Crystal record: Ir2PdGa3 (P4/mmm)

The starting structure is a calculated one from the Alexandria database (agm003437903).

The geometry is from r2SCAN (our DFT code, 500 eV cutoff) under symmetry constraints. Values from the hybrid HSE06 (our DFT code), PBEsol (our DFT code) and the machine-learned potential MACE-MPA-0 follow a separate relaxation.

Computing times, on virtual CPUs of a shared AMD EPYC server
Method | k-points | One run
r2SCAN (our DFT code) | 12×12×4 | 51 s on 1 CPU
r2SCAN (VASP) | 12×12×4 | not given
PBEsol (our DFT code) | 12×12×4 | 33 s on 1 CPU
SCAN (VASP) | 12×12×4 | not given
v2-sregTM (VASP) | 12×12×4 | not given
MN12-SX (VASP) | 10×10×4 | not given
HSE06 (our DFT code) | 10×10×3 | 54 s on 4 CPUs
MACE-MPA-0 | n/a | under 1 s on 1 CPU
One run is the wall time to compute the 6-atom cell from scratch, at fixed geometry with those k-points, plus any analysis of its bands, orbitals and charges, which differs between methods. MN12-SX (VASP) takes its exact exchange from every second k-point along each axis.

HSE06 tends to make a metal's bands too wide and its moments too large, so a GGA is often nearer to measurement. The density of states is a broadened average over interpolated bands, and can be 20% or more from the value at the Fermi level itself. The k-mesh alone can make changes of about 3% in the density of states, so its trend here is hardly resolved.

The crystal is tetragonal (P4/mmm). Its primitive cell in POSCAR format:
Ir2PdGa3
1.0
2.9151 0 0
0 0 -2.9151
0 9.9709 0
Ga Pd Ir
3 1 2
Direct
0.5 0.5 0.5
0.5 0.5 0.1742
0.5 0.5 0.8258
0 0 0
0 0 0.3354
0 0 0.6646

Property | r2SCAN | HSE06 | PBEsol | MACE-MPA-0
Formation energy (eV/atom) | −0.486 | −0.643 | −0.475 | −0.454
Volume per atom (Å³) | 14.12 | 14.09 | 13.99 | 14.42
Bulk modulus (GPa) | n/a | 206 | 208 | 194
Density of states at E_F (states/eV per atom) | 0.22 | 0.20 | 0.25 | n/a
Shear modulus (GPa) | n/a | 71 | 61 | 43
Debye temperature from elasticity (K) | n/a | 316 | 292 | 247
Highest phonon at Γ (cm⁻¹) | 245 | 253 | 245 | 207

It has no band gap in r2SCAN. It has none in MN12-SX or HSE06 either.

At 0 K, r2SCAN finds no imaginary vibration at the zone centre.